Relaxed structures: CoP3

The amount of Zn in CoP3 was varied, by putting it in place of one Co atom in cells of 32 and 16 atoms. In each cell the atoms and the lattice relaxed.

CoP3 (Im-3), relaxed in r2SCAN (GPAW):
{"group": "Im-3", "cell": {"a": 7.706}, "sites": [["Co", "8c", 0.25, 0.25, 0.25], ["P", "24g", 0, 0.348, 0.1454]]}

Zn substituting for Co in CoP3 (Im-3), 12.5% Zn, relaxed in PBEsol (VASP):
{"group": "R-3", "cell": {"a": 10.928, "c": 13.27}, "sites": [["Co", "3b", 0, 0, 0.5], ["Co", "9d", 0, 0.5, 0.5], ["Co", "9e", 0, 0.5, 0], ["P", "18f", 0.0164, 0.8347, 0.5856], ["P", "18f", 0.0222, 0.8227, 0.0888], ["P", "18f", 0.0489, 0.4508, 0.8492], ["P", "18f", 0.0561, 0.4548, 0.3497], ["Zn", "3a", 0, 0, 0]]}

Zn substituting for Co in CoP3 (Im-3), 25% Zn, relaxed in PBEsol (VASP):
{"group": "R-3", "cell": {"a": 11.07, "c": 6.643}, "sites": [["Co", "9d", 0, 0.5, 0.5], ["P", "18f", 0.0209, 0.8218, 0.3217], ["P", "18f", 0.0527, 0.4533, 0.8027], ["Zn", "3b", 0, 0, 0.5]]}

Zn substituting for Co in CoP3 (Im-3), 25% Zn, relaxed in r2SCAN (GPAW):
{"group": "R-3", "cell": {"a": 11.17, "c": 6.714}, "sites": [["Co", "9d", 0, 0.5, 0.5], ["P", "18f", 0.022, 0.8228, 0.3207], ["P", "18f", 0.0522, 0.4542, 0.8047], ["Zn", "3b", 0, 0, 0.5]]}
